Relaxed structures: RhIn

In RhIn, a fraction x of the In atoms was replaced by Mg. Every composition used one cell of 6 atoms with 3 of these sites, and the atoms and the lattice relaxed.

RhIn (R-3m), relaxed in PBEsol (VASP):
{"group": "R-3m", "cell": {"a": 4.513, "c": 5.523}, "sites": [["In", "3b", 0, 0, 0.5], ["Rh", "3a", 0, 0, 0]]}

RhIn (R-3m), relaxed in LDA (Quantum ESPRESSO):
{"group": "R-3m", "cell": {"a": 4.466, "c": 5.468}, "sites": [["In", "3b", 0, 0, 0.5], ["Rh", "3a", 0, 0, 0]]}

RhIn (R-3m), relaxed in r2SCAN (VASP):
{"group": "R-3m", "cell": {"a": 4.54, "c": 5.555}, "sites": [["In", "3b", 0, 0, 0.5], ["Rh", "3a", 0, 0, 0]]}

RhIn (R-3m), relaxed in MS1 (VASP):
{"group": "R-3m", "cell": {"a": 4.523, "c": 5.531}, "sites": [["In", "3b", 0, 0, 0.5], ["Rh", "3a", 0, 0, 0]]}

RhIn (R-3m), relaxed in optB88-vdW (SIESTA):
{"group": "R-3m", "cell": {"a": 4.607, "c": 5.638}, "sites": [["In", "3b", 0, 0, 0.5], ["Rh", "3a", 0, 0, 0]]}

Rh3MgIn2 (P-3m1), relaxed in PBEsol (VASP):
{"group": "P-3m1", "cell": {"a": 4.464, "c": 5.451}, "sites": [["In", "2d", "1/3", "2/3", 0.8219], ["Mg", "1b", 0, 0, 0.5], ["Rh", "1a", 0, 0, 0], ["Rh", "2d", "1/3", "2/3", 0.3268]]}

Rh3MgIn2 (P-3m1), relaxed in LDA (Quantum ESPRESSO):
{"group": "P-3m1", "cell": {"a": 4.417, "c": 5.393}, "sites": [["In", "2d", "1/3", "2/3", 0.8216], ["Mg", "1b", 0, 0, 0.5], ["Rh", "1a", 0, 0, 0], ["Rh", "2d", "1/3", "2/3", 0.3266]]}

Rh3MgIn2 (P-3m1), relaxed in MS1 (VASP):
{"group": "P-3m1", "cell": {"a": 4.477, "c": 5.461}, "sites": [["In", "2d", "1/3", "2/3", 0.8218], ["Mg", "1b", 0, 0, 0.5], ["Rh", "1a", 0, 0, 0], ["Rh", "2d", "1/3", "2/3", 0.3268]]}

Rh3MgIn2 (P-3m1), relaxed in optB88-vdW (SIESTA):
{"group": "P-3m1", "cell": {"a": 4.545, "c": 5.558}, "sites": [["In", "2d", "1/3", "2/3", 0.8214], ["Mg", "1b", 0, 0, 0.5], ["Rh", "1a", 0, 0, 0], ["Rh", "2d", "1/3", "2/3", 0.328]]}

Rh3Mg2In (P-3m1), relaxed in r2SCAN (VASP):
{"group": "P-3m1", "cell": {"a": 4.432, "c": 5.411}, "sites": [["In", "1b", 0, 0, 0.5], ["Mg", "2d", "1/3", "2/3", 0.8392], ["Rh", "1a", 0, 0, 0], ["Rh", "2d", "1/3", "2/3", 0.3327]]}

Rh3Mg2In (P-3m1), relaxed in MS1 (VASP):
{"group": "P-3m1", "cell": {"a": 4.428, "c": 5.401}, "sites": [["In", "1b", 0, 0, 0.5], ["Mg", "2d", "1/3", "2/3", 0.8385], ["Rh", "1a", 0, 0, 0], ["Rh", "2d", "1/3", "2/3", 0.3335]]}

RhMg (R-3m), relaxed in PBEsol (VASP):
{"group": "R-3m", "cell": {"a": 4.359, "c": 5.344}, "sites": [["Mg", "3b", 0, 0, 0.5], ["Rh", "3a", 0, 0, 0]]}

RhMg (R-3m), relaxed in LDA (Quantum ESPRESSO):
{"group": "R-3m", "cell": {"a": 4.308, "c": 5.282}, "sites": [["Mg", "3b", 0, 0, 0.5], ["Rh", "3a", 0, 0, 0]]}

RhMg (R-3m), relaxed in r2SCAN (VASP):
{"group": "R-3m", "cell": {"a": 4.366, "c": 5.353}, "sites": [["Mg", "3b", 0, 0, 0.5], ["Rh", "3a", 0, 0, 0]]}

RhMg (R-3m), relaxed in MS1 (VASP):
{"group": "R-3m", "cell": {"a": 4.368, "c": 5.359}, "sites": [["Mg", "3b", 0, 0, 0.5], ["Rh", "3a", 0, 0, 0]]}
